Relaxed structures: TiSi3C4

Hydrostatic pressure was applied to TiSi3C4. The atoms and the lattice relaxed at each pressure.

TiSi3C4 (P3m1), relaxed in r2SCAN (VASP):
{"group": "P3m1", "cell": {"a": 3.126, "c": 10.4}, "sites": [["C", "1a", 0, 0, 0.7361], ["C", "1b", "1/3", "2/3", 0.015], ["C", "1b", "1/3", "2/3", 0.4967], ["C", "1c", "2/3", "1/3", 0.2548], ["Si", "1b", "1/3", "2/3", 0.1956], ["Si", "1b", "1/3", "2/3", 0.6801], ["Si", "1c", "2/3", "1/3", 0.4378], ["Ti", "1a", 0, 0, 0.9358]]}

TiSi3C4 (P3m1), relaxed in mBEEF (VASP):
{"group": "P3m1", "cell": {"a": 3.118, "c": 10.37}, "sites": [["C", "1a", 0, 0, 0.7363], ["C", "1b", "1/3", "2/3", 0.015], ["C", "1b", "1/3", "2/3", 0.4967], ["C", "1c", "2/3", "1/3", 0.2547], ["Si", "1b", "1/3", "2/3", 0.1957], ["Si", "1b", "1/3", "2/3", 0.68], ["Si", "1c", "2/3", "1/3", 0.4377], ["Ti", "1a", 0, 0, 0.9359]]}

TiSi3C4 (P3m1), at 2.5 GPa, relaxed in r2SCAN (VASP):
{"group": "P3m1", "cell": {"a": 3.114, "c": 10.36}, "sites": [["C", "1a", 0, 0, 0.7361], ["C", "1b", "1/3", "2/3", 0.0151], ["C", "1b", "1/3", "2/3", 0.4968], ["C", "1c", "2/3", "1/3", 0.2548], ["Si", "1b", "1/3", "2/3", 0.1957], ["Si", "1b", "1/3", "2/3", 0.6802], ["Si", "1c", "2/3", "1/3", 0.4378], ["Ti", "1a", 0, 0, 0.9356]]}

TiSi3C4 (P3m1), at 2.5 GPa, relaxed in PBEsol (GPAW):
{"group": "P3m1", "cell": {"a": 3.114, "c": 10.356}, "sites": [["C", "1a", 0, 0, 0.7369], ["C", "1b", "1/3", "2/3", 0.0141], ["C", "1b", "1/3", "2/3", 0.4971], ["C", "1c", "2/3", "1/3", 0.2546], ["Si", "1b", "1/3", "2/3", 0.1953], ["Si", "1b", "1/3", "2/3", 0.6809], ["Si", "1c", "2/3", "1/3", 0.438], ["Ti", "1a", 0, 0, 0.9352]]}

TiSi3C4 (P3m1), at 2.5 GPa, relaxed in mBEEF (VASP):
{"group": "P3m1", "cell": {"a": 3.105, "c": 10.331}, "sites": [["C", "1a", 0, 0, 0.7363], ["C", "1b", "1/3", "2/3", 0.0151], ["C", "1b", "1/3", "2/3", 0.4967], ["C", "1c", "2/3", "1/3", 0.2547], ["Si", "1b", "1/3", "2/3", 0.1957], ["Si", "1b", "1/3", "2/3", 0.68], ["Si", "1c", "2/3", "1/3", 0.4377], ["Ti", "1a", 0, 0, 0.9358]]}

TiSi3C4 (P3m1), at 5 GPa, relaxed in r2SCAN (VASP):
{"group": "P3m1", "cell": {"a": 3.102, "c": 10.322}, "sites": [["C", "1a", 0, 0, 0.736], ["C", "1b", "1/3", "2/3", 0.0151], ["C", "1b", "1/3", "2/3", 0.4968], ["C", "1c", "2/3", "1/3", 0.2548], ["Si", "1b", "1/3", "2/3", 0.1958], ["Si", "1b", "1/3", "2/3", 0.6802], ["Si", "1c", "2/3", "1/3", 0.4378], ["Ti", "1a", 0, 0, 0.9354]]}

TiSi3C4 (P3m1), at 5 GPa, relaxed in PBEsol (GPAW):
{"group": "P3m1", "cell": {"a": 3.103, "c": 10.317}, "sites": [["C", "1a", 0, 0, 0.7368], ["C", "1b", "1/3", "2/3", 0.0141], ["C", "1b", "1/3", "2/3", 0.4971], ["C", "1c", "2/3", "1/3", 0.2546], ["Si", "1b", "1/3", "2/3", 0.1954], ["Si", "1b", "1/3", "2/3", 0.6809], ["Si", "1c", "2/3", "1/3", 0.438], ["Ti", "1a", 0, 0, 0.935]]}

TiSi3C4 (P3m1), at 5 GPa, relaxed in mBEEF (VASP):
{"group": "P3m1", "cell": {"a": 3.094, "c": 10.293}, "sites": [["C", "1a", 0, 0, 0.7362], ["C", "1b", "1/3", "2/3", 0.0151], ["C", "1b", "1/3", "2/3", 0.4967], ["C", "1c", "2/3", "1/3", 0.2548], ["Si", "1b", "1/3", "2/3", 0.1958], ["Si", "1b", "1/3", "2/3", 0.68], ["Si", "1c", "2/3", "1/3", 0.4377], ["Ti", "1a", 0, 0, 0.9356]]}

TiSi3C4 (P3m1), at 7.5 GPa, relaxed in r2SCAN (VASP):
{"group": "P3m1", "cell": {"a": 3.091, "c": 10.286}, "sites": [["C", "1a", 0, 0, 0.736], ["C", "1b", "1/3", "2/3", 0.0152], ["C", "1b", "1/3", "2/3", 0.4968], ["C", "1c", "2/3", "1/3", 0.2549], ["Si", "1b", "1/3", "2/3", 0.1958], ["Si", "1b", "1/3", "2/3", 0.6802], ["Si", "1c", "2/3", "1/3", 0.4379], ["Ti", "1a", 0, 0, 0.9353]]}

TiSi3C4 (P3m1), at 7.5 GPa, relaxed in PBEsol (GPAW):
{"group": "P3m1", "cell": {"a": 3.091, "c": 10.28}, "sites": [["C", "1a", 0, 0, 0.7367], ["C", "1b", "1/3", "2/3", 0.0142], ["C", "1b", "1/3", "2/3", 0.4971], ["C", "1c", "2/3", "1/3", 0.2547], ["Si", "1b", "1/3", "2/3", 0.1955], ["Si", "1b", "1/3", "2/3", 0.6809], ["Si", "1c", "2/3", "1/3", 0.438], ["Ti", "1a", 0, 0, 0.9348]]}

TiSi3C4 (P3m1), at 7.5 GPa, relaxed in mBEEF (VASP):
{"group": "P3m1", "cell": {"a": 3.082, "c": 10.257}, "sites": [["C", "1a", 0, 0, 0.7362], ["C", "1b", "1/3", "2/3", 0.0152], ["C", "1b", "1/3", "2/3", 0.4968], ["C", "1c", "2/3", "1/3", 0.2548], ["Si", "1b", "1/3", "2/3", 0.1959], ["Si", "1b", "1/3", "2/3", 0.6801], ["Si", "1c", "2/3", "1/3", 0.4378], ["Ti", "1a", 0, 0, 0.9354]]}
